Relaxed structures: Si

Films of Si were cut with (0001), (10-10), (11-20) or (10-11) faces. Hydrogen caps every broken bond. The in-plane lattice was held at the bulk's, and all atoms relaxed.

The (0001) surface of Si (P63/mmc), 9.5 Å film, hydrogen-capped, relaxed in PBEsol (Quantum ESPRESSO):
8
Lattice="3.824 0 0 -1.912 3.3117 0 0 0 23.0602" pbc="T T F"
H 0 2.208 6.496
Si 0 2.208 8.002
Si 1.912 1.104 8.77
Si 1.912 1.104 11.131
Si 0 2.208 11.929
Si 0 2.208 14.29
Si 1.912 1.104 15.058
H 1.912 1.104 16.564

The (10-10) surface of Si (P63/mmc), 9.9 Å film, hydrogen-capped, relaxed in PBEsol (Quantum ESPRESSO):
16
Lattice="3.824 0 0 0 6.3192 0 0 0 23.4988" pbc="T T F"
H 1.912 0.09 6.49
H 1.912 3.069 6.49
Si 1.912 3.562 7.913
Si 1.912 5.917 7.913
Si 0 0.402 8.996
Si 0 2.758 8.996
Si 0 3.557 11.198
Si 0 5.921 11.198
Si 1.912 0.398 12.3
Si 1.912 2.762 12.3
Si 1.912 3.561 14.503
Si 1.912 5.918 14.503
Si 0 0.403 15.585
Si 0 2.757 15.585
H 0 3.25 17.009
H 0 6.229 17.009

The (11-20) surface of Si (P63/mmc), 9.6 Å film, hydrogen-capped, relaxed in PBEsol (Quantum ESPRESSO):
28
Lattice="6.3192 0 0 0 6.6234 0 0 0 23.0489" pbc="T T F"
H 0.094 1.818 6.493
H 3.066 1.818 6.493
H 3.253 4.805 6.493
H 6.226 4.805 6.493
Si 3.563 1.098 7.719
Si 5.915 1.098 7.719
Si 0.404 5.525 7.719
Si 2.756 5.525 7.719
Si 0.4 2.209 9.617
Si 2.76 2.209 9.617
Si 3.559 4.414 9.617
Si 5.919 4.414 9.617
Si 3.558 1.104 11.524
Si 5.921 1.104 11.524
Si 0.398 5.519 11.524
Si 2.761 5.519 11.524
Si 0.4 2.209 13.432
Si 2.76 2.209 13.432
Si 3.559 4.414 13.432
Si 5.919 4.414 13.432
Si 3.563 1.098 15.33
Si 5.915 1.098 15.33
Si 0.404 5.525 15.33
Si 2.756 5.525 15.33
H 0.094 1.818 16.556
H 3.066 1.818 16.556
H 3.253 4.805 16.556
H 6.226 4.805 16.556

The (10-11) surface of Si (P63/mmc), 10.3 Å film, hydrogen-capped, relaxed in PBEsol (Quantum ESPRESSO):
20
Lattice="3.824 0 0 -1.912 7.1344 0 0 0 25.3277" pbc="T T F"
H 0 7.009 6.5
H 0 2.608 7.786
Si 1.912 0.16 7.978
H 0 4.265 7.999
Si 0 1.327 8.56
Si 0 5.27 9.11
Si 1.912 5 10.419
Si 0 1.7 10.88
Si 1.912 2.909 11.503
Si 1.912 6.738 11.991
Si 0 6.545 13.337
Si 1.912 3.239 13.824
Si 0 4.448 14.448
Si 1.912 1.149 14.909
Si 0 0.879 16.218
Si 0 4.821 16.768
H 0 1.883 17.328
Si 1.912 5.989 17.35
H 0 3.541 17.542
H 1.912 6.274 18.828
